Computed properties of HfAsI (P3m1)

The starting structure is that of HfS2 (P-3m1), with S replaced by equal parts of As and I in one ordered arrangement.

Method
The geometry is from PBE+D3(BJ) (VASP, 450 eV cutoff) under symmetry constraints. Single-point runs followed with G0W0@PBE (ABINIT). Values from the machine-learned potential PET-OMAD-S+D3(BJ) follow a separate relaxation.

Computing times, on virtual CPUs of a shared server
Method | k-points | One run
PBE+D3(BJ) (VASP) | 8×8×4 | not given
GLLB-SC (GPAW) | 8×8×4 | 38 s on 2 CPUs
HSE06 (PySCF) | 5×5×3 | not given
G0W0@PBE (ABINIT) | 4×4×2 | not given
PET-OMAD-S+D3(BJ) | n/a | under 1 s on 1 CPU
One run is the wall time to compute the 3-atom cell from scratch, at fixed geometry with those k-points, plus any analysis of its bands, orbitals and charges, which differs between methods.

The G0W0@PBE gap is rough, as its k-mesh is coarse. Spin-orbit coupling is left out of the properties listed below, though the crystal holds I. The formation energy's elemental references include the I2 molecule.

Structure
{"space_group": "P3m1 (No. 156)", "abc_angstrom": [3.855, 3.855, 6.356], "angles": [90, 90, 120], "sites": [["As", "1c", 0.6667, 0.3333, 0.2467], ["I", "1a", 0, 0, 0.7172], ["Hf", "1b", 0.3333, 0.6667, 0.0361]]}

Properties
Property | Method and value
Band gap (eV) | PBE+D3(BJ) gives 1.20, G0W0@PBE gives 1.72
Formation energy (eV/atom) | PBE+D3(BJ) gives −0.822, PET-OMAD-S+D3(BJ) gives −0.848
Volume per atom (Å³) | PBE+D3(BJ) gives 27.26, PET-OMAD-S+D3(BJ) gives 25.49
Mean static permittivity | PBE+D3(BJ) gives 20.3
Bulk modulus (GPa) | PBE+D3(BJ) gives 32, PET-OMAD-S+D3(BJ) gives 37
Harmonic-mean electron mass (m_e) | PBE+D3(BJ) gives 0.470

In PBE+D3(BJ) the gap is indirect; the valence edge is mainly I p, As p and Hf d.

Stability
At 0 K, PBE+D3(BJ) finds no imaginary vibration at the zone centre.